Relaxed structures: Sr3Mg4Au4

One point defect at a time was put into Sr3Mg4Au4: Sr vacancy (14-fold site); Mg-on-Sr antisite (14-fold site); Mg-on-Au antisite (8-fold site). The perfect cell has 33 atoms. Its lattice was held, and the atoms relaxed.

Sr3Mg4Au4 (Immm), relaxed in r2SCAN:
{"group": "Immm", "cell": {"a": 4.33, "b": 8.292, "c": 15.336}, "sites": [["Au", "4h", 0, 0.2059, 0.5], ["Au", "4i", 0, 0, 0.226], ["Mg", "8l", 0, 0.3084, 0.3223], ["Sr", "2a", 0, 0, 0], ["Sr", "4j", 0, 0.5, 0.1169]]}

Sr3Mg4Au4 (Immm), relaxed in PBEsol:
{"group": "Immm", "cell": {"a": 4.321, "b": 8.174, "c": 15.2}, "sites": [["Au", "4h", 0, 0.1989, 0.5], ["Au", "4i", 0, 0, 0.2255], ["Mg", "8l", 0, 0.3071, 0.3237], ["Sr", "2a", 0, 0, 0], ["Sr", "4j", 0, 0.5, 0.1176]]}

A neutral Sr vacancy (14-fold site) in Sr3Mg4Au4 (Immm), 33-atom cell, relaxed in r2SCAN:
{"group": "Immm", "cell": {"a": 8.292, "b": 12.99, "c": 15.336}, "sites": [["Au", "4f", 0.2059, 0, 0.5], ["Au", "4i", 0, 0, 0.2338], ["Au", "8l", 0, 0.3323, 0.2254], ["Au", "8n", 0.2047, 0.3323, 0.5], ["Mg", "8m", 0.1904, 0.5, 0.177], ["Mg", "16o", 0.1893, 0.164, 0.1771], ["Sr", "4g", 0, 0.3305, 0], ["Sr", "4j", 0, 0.5, 0.3829], ["Sr", "8l", 0, 0.1693, 0.3837]]}

A neutral Sr vacancy (14-fold site) in Sr3Mg4Au4 (Immm), 33-atom cell, relaxed in PBEsol:
{"group": "Immm", "cell": {"a": 8.174, "b": 12.963, "c": 15.2}, "sites": [["Au", "4f", 0.1995, 0, 0.5], ["Au", "4i", 0, 0, 0.232], ["Au", "8l", 0, 0.3323, 0.2254], ["Au", "8n", 0.1936, 0.33, 0.5], ["Mg", "8m", 0.1913, 0.5, 0.176], ["Mg", "16o", 0.1908, 0.1644, 0.1749], ["Sr", "4g", 0, 0.3308, 0], ["Sr", "4j", 0, 0.5, 0.3825], ["Sr", "8l", 0, 0.1676, 0.3824]]}

A neutral Mg-on-Sr antisite (14-fold site) in Sr3Mg4Au4 (Immm), 33-atom cell, relaxed in r2SCAN:
{"group": "Immm", "cell": {"a": 8.292, "b": 12.99, "c": 15.336}, "sites": [["Au", "4f", 0.1993, 0, 0.5], ["Au", "4i", 0, 0, 0.2311], ["Au", "8l", 0, 0.3337, 0.2265], ["Au", "8n", 0.2326, 0.3462, 0.5], ["Mg", "2a", 0, 0, 0], ["Mg", "8m", 0.192, 0.5, 0.1768], ["Mg", "16o", 0.188, 0.1641, 0.1773], ["Sr", "4g", 0, 0.3324, 0], ["Sr", "4j", 0, 0.5, 0.385], ["Sr", "8l", 0, 0.1727, 0.3852]]}

A neutral Mg-on-Sr antisite (14-fold site) in Sr3Mg4Au4 (Immm), 33-atom cell, relaxed in PBEsol:
{"group": "Immm", "cell": {"a": 8.174, "b": 12.963, "c": 15.2}, "sites": [["Au", "4f", 0.1903, 0, 0.5], ["Au", "4i", 0, 0, 0.2313], ["Au", "8l", 0, 0.3339, 0.2258], ["Au", "8n", 0.2276, 0.3456, 0.5], ["Mg", "2a", 0, 0, 0], ["Mg", "8m", 0.1937, 0.5, 0.1749], ["Mg", "16o", 0.1892, 0.164, 0.1768], ["Sr", "4g", 0, 0.3328, 0], ["Sr", "4j", 0, 0.5, 0.3843], ["Sr", "8l", 0, 0.1738, 0.385]]}

A neutral Mg-on-Au antisite (8-fold site) in Sr3Mg4Au4 (Immm), 33-atom cell, relaxed in r2SCAN:
{"group": "Imm2", "cell": {"a": 12.99, "b": 15.336, "c": 8.292}, "sites": [["Au", "2a", 0, 0, 0.4919], ["Au", "4c", 0.1601, 0.5, 0.9604], ["Au", "4c", 0.1725, 0.5, 0.3734], ["Au", "4d", 0, 0.2728, 0.6597], ["Au", "8e", 0.1658, 0.2231, 0.1718], ["Mg", "2a", 0, 0, 0.8453], ["Mg", "4d", 0, 0.1749, 0.3603], ["Mg", "4d", 0, 0.1842, 0.9747], ["Mg", "8e", 0.1612, 0.323, 0.8554], ["Mg", "8e", 0.1694, 0.3234, 0.4759], ["Sr", "2b", 0, 0.5, 0.661], ["Sr", "4c", 0.1701, 0, 0.18], ["Sr", "4d", 0, 0.383, 0.1752], ["Sr", "8e", 0.1759, 0.1216, 0.6554]]}

A neutral Mg-on-Au antisite (8-fold site) in Sr3Mg4Au4 (Immm), 33-atom cell, relaxed in PBEsol:
{"group": "Imm2", "cell": {"a": 12.963, "b": 15.2, "c": 8.174}, "sites": [["Au", "2a", 0, 0, 0.4916], ["Au", "4c", 0.1607, 0.5, 0.9684], ["Au", "4c", 0.1724, 0.5, 0.3664], ["Au", "4d", 0, 0.2733, 0.6599], ["Au", "8e", 0.1661, 0.223, 0.171], ["Mg", "2a", 0, 0, 0.8453], ["Mg", "4d", 0, 0.1736, 0.3603], ["Mg", "4d", 0, 0.1839, 0.9734], ["Mg", "8e", 0.1616, 0.3241, 0.8571], ["Mg", "8e", 0.1692, 0.3247, 0.4744], ["Sr", "2b", 0, 0.5, 0.6627], ["Sr", "4c", 0.1718, 0, 0.1805], ["Sr", "4d", 0, 0.3825, 0.1754], ["Sr", "8e", 0.1748, 0.1221, 0.6555]]}
